Relaxed structures: AlCu

Films of AlCu with (11-20) faces were cut to different thicknesses. Each has the bulk's composition, and bare surfaces. Indices refer to the conventional cell of the ordered crystal (R-3m). On the cubic axes of the simpler crystal in which Al and Cu aren't told apart, (11-20) is of the type {110}. The in-plane lattice was held at the bulk's, and all atoms relaxed.

The (11-20) surface of AlCu (R-3m), 5.6 Å film, relaxed in PBE (VASP):
8
Lattice="4.423 -0.0004 0 -1.7493 4.4897 0 0 0 17.173" pbc="T T F"
Al -0.875 2.245 6.58
Cu 2.212 0 6.691
Al 0 0 7.787
Cu 1.337 2.245 7.808
Cu 2.212 0 9.365
Al -0.875 2.245 9.386
Cu 1.337 2.245 10.482
Al 0 0 10.593

The (11-20) surface of AlCu (R-3m), 7.0 Å film, relaxed in PBE (VASP):
10
Lattice="4.423 -0.0004 0 -1.7493 4.4897 0 0 0 18.564" pbc="T T F"
Al -0.875 2.245 6.462
Cu 2.212 0 6.675
Al 0 0 7.825
Cu 1.337 2.245 7.822
Cu 2.212 0 9.282
Al -0.875 2.245 9.282
Al 0 0 10.739
Cu 1.337 2.245 10.742
Cu 2.212 0 11.889
Al -0.875 2.245 12.102

The (11-20) surface of AlCu (R-3m), 8.3 Å film, relaxed in PBE (VASP):
12
Lattice="4.423 -0.0004 0 -1.7493 4.4897 0 0 0 19.955" pbc="T T F"
Al -0.875 2.245 6.424
Cu 2.212 0 6.669
Al 0 0 7.81
Cu 1.337 2.245 7.813
Cu 2.212 0 9.303
Al -0.875 2.245 9.273
Al 0 0 10.682
Cu 1.337 2.245 10.653
Cu 2.212 0 12.142
Al -0.875 2.245 12.145
Cu 1.337 2.245 13.286
Al 0 0 13.531

The (11-20) surface of AlCu (R-3m), 9.7 Å film, relaxed in PBE (VASP):
14
Lattice="4.423 -0.0004 0 -1.7493 4.4897 0 0 0 21.346" pbc="T T F"
Al -0.875 2.245 6.488
Cu 2.212 0 6.712
Al 0 0 7.828
Cu 1.337 2.245 7.861
Cu 2.212 0 9.334
Al -0.875 2.245 9.288
Al 0 0 10.673
Cu 1.337 2.245 10.673
Cu 2.212 0 12.012
Al -0.875 2.245 12.058
Al 0 0 13.518
Cu 1.337 2.245 13.485
Cu 2.212 0 14.634
Al -0.875 2.245 14.859
